Relaxed structures: Li3BN2

In Li3BN2, one N atom in 8 was replaced by C, O or Si. All runs used one cell of 24 atoms, in which the atoms and the lattice relaxed.

C substituting for N in Li3BN2 (I41/amd), 1 in 8, spin-polarized, relaxed in PBEsol (VASP):
24
Lattice="-6.5395 0 0 0 6.5691 0.0133 3.2698 -3.295 -5.2756" pbc="T T T"
Li -1.745 1.848 -5.264
Li 1.745 1.848 -5.264
Li -1.705 -1.844 -5.245
Li 1.705 -1.844 -5.245
N -1.928 -0.007 -4.258
N 1.928 -0.007 -4.258
B -3.27 -0.024 -4.155
Li 0 0.151 -3.876
B -3.27 3.307 -3.784
N -1.925 3.293 -3.738
N 1.925 3.293 -3.738
Li 0 3.097 -3.408
Li -4.746 -1.497 -2.682
Li -1.793 -1.497 -2.682
Li -4.642 1.489 -2.728
Li -1.897 1.489 -2.728
C 0 1.387 -1.734
B 0 -0.053 -1.575
N 0 5.174 -1.549
Li -3.27 3.271 -1.33
B -3.27 -0.022 -1.15
N -3.27 1.326 -1.178
N -3.27 5.203 -1.127
Li 0 3.318 -1.003

O substituting for N in Li3BN2 (I41/amd), 1 in 8, spin-polarized, relaxed in PBEsol (VASP):
24
Lattice="-6.5398 0 0 0 6.4924 0.0177 3.2699 -3.2606 -5.0984" pbc="T T T"
Li -1.725 -1.785 -5.004
Li 1.725 -1.785 -5.004
Li -1.799 1.758 -5.045
Li 1.799 1.758 -5.045
Li 0 0.072 -4.323
N -1.928 -0.021 -4.058
N 1.928 -0.021 -4.058
B -3.27 -0.026 -4.003
B -3.27 3.262 -3.889
Li 0 3.227 -3.806
N -1.936 3.228 -3.462
N 1.936 3.228 -3.462
Li -4.823 -1.435 -2.529
Li -1.717 -1.435 -2.529
Li -4.781 1.398 -2.544
Li -1.758 1.398 -2.544
Li -3.27 3.224 -1.73
O 0 1.337 -1.49
N 0 5.229 -1.434
Li 0 3.272 -1.236
B -3.27 -0.051 -1.024
B 0 0.028 -1.022
N -3.27 1.303 -1
N -3.27 5.095 -0.927

Si substituting for N in Li3BN2 (I41/amd), 1 in 8, spin-polarized, relaxed in PBEsol (VASP):
24
Lattice="-6.5953 0 0 0 6.6783 0.1301 3.2976 -3.4456 -5.7283" pbc="T T T"
Li -1.546 -1.903 -5.491
Li 1.546 -1.903 -5.491
Li -1.561 1.89 -5.52
Li 1.561 1.89 -5.52
N -1.952 -0.011 -4.563
N 1.952 -0.011 -4.563
B -3.298 -0.045 -4.451
B -3.298 3.333 -4.085
Li 0 0.018 -4.027
N -1.948 3.302 -3.997
N 1.948 3.302 -3.997
Li 0 3.302 -3.382
Li -4.7 -1.598 -2.954
Li -1.895 -1.598 -2.954
Li -4.577 1.502 -3.032
Li -2.019 1.502 -3.032
N 0 4.828 -2.111
B 0 -0.613 -1.811
Si 0 1.247 -1.59
Li -3.298 3.325 -1.426
B -3.298 -0.011 -1.334
N -3.298 1.349 -1.316
N -3.298 5.318 -1.213
Li 0 3.486 -0.779
